Relaxed structures: W2MoO9

In W2MoO9, every W atom was replaced by Cr or Te. Each began in the structure of W2MoO9, and the atoms and the lattice relaxed within its symmetry.

Te2MoO9 (Cmmm), held on the lattice of W2MoO9, relaxed in PBE (VASP):
{"group": "Cmmm", "cell": {"a": 7.46, "b": 12.891, "c": 3.829}, "sites": [["Mo", "2b", 0, 0.5, 0], ["O", "2c", 0, 0.5, 0.5], ["O", "4f", 0.25, 0.25, 0.5], ["O", "4i", 0, 0.1992, 0], ["O", "8p", 0.1823, 0.3951, 0], ["Te", "4e", 0.25, 0.25, 0]]}
